YScCSe (P63mc)

The starting structure is a calculated one from the Open Quantum Materials Database.

Structure relaxed by PBEsol in our DFT code. Relaxed separately: the machine-learned potential PET-MAD-S 1.6, r2SCAN (our DFT code) and mBEEF (VASP).

Computing times, on virtual CPUs of a shared Intel Xeon server
Method | k-points | One run
PBEsol (our DFT code) | 11×11×3 | 61 s on 1 CPU
r2SCAN (our DFT code) | 11×11×3 | 64 s on 1 CPU
mBEEF (VASP) | 11×11×3 | not given
HSE06 (our DFT code) | 9×9×3 | 98 s on 4 CPUs
PET-MAD-S 1.6 | n/a | under 1 s on 1 CPU
One run is the wall time to compute the 8-atom cell from scratch, at fixed geometry with those k-points, plus any analysis of its bands, orbitals and charges, which differs between methods.

The formation energy's elemental references include diamond-cubic C. mBEEF is a meta-GGA that was fitted to molecules, solids and adsorption together. mBEEF typically makes a semiconductor's gap 0.5 eV too narrow. The density of states is a broadened average over interpolated bands, and can be 20% or more from the value at the Fermi level itself.

The crystal is hexagonal (P63mc). Its primitive cell in POSCAR format:
YScCSe
1.0
3.597 0 0
-1.7985 3.115 0
0 0 12.6689
C Sc Se Y
2 2 2 2
Direct
0 0 0.3953
0 0 0.8953
0.3333 0.6667 0.301
0.6667 0.3333 0.801
0.3333 0.6667 0.6592
0.6667 0.3333 0.1592
0.3333 0.6667 0.0003
0.6667 0.3333 0.5003

Property | PBEsol | PET-MAD-S 1.6 | r2SCAN | mBEEF
Band gap (eV) | 0.00 | n/a | n/a | 0.23
Formation energy (eV/atom) | −1.205 | −1.395 | −1.410 | −1.312
Volume per atom (Å³) | 17.74 | 18.35 | 18.34 | 18.46
Bulk modulus (GPa) | 113 | 100 | n/a | n/a
Density of states at E_F (states/eV per atom) | 0.09 | n/a | n/a | n/a
Shear modulus (GPa) | 76 | 76 | n/a | n/a
Debye temperature from elasticity (K) | 480 | 481 | n/a | n/a
Highest phonon at Γ (cm⁻¹) | 543 | 556 | n/a | n/a

It has no band gap in PBEsol, and the states at the Fermi level are mainly Sc d and Y d.

At 0 K, PBEsol finds no imaginary vibration in a supercell of 256 atoms.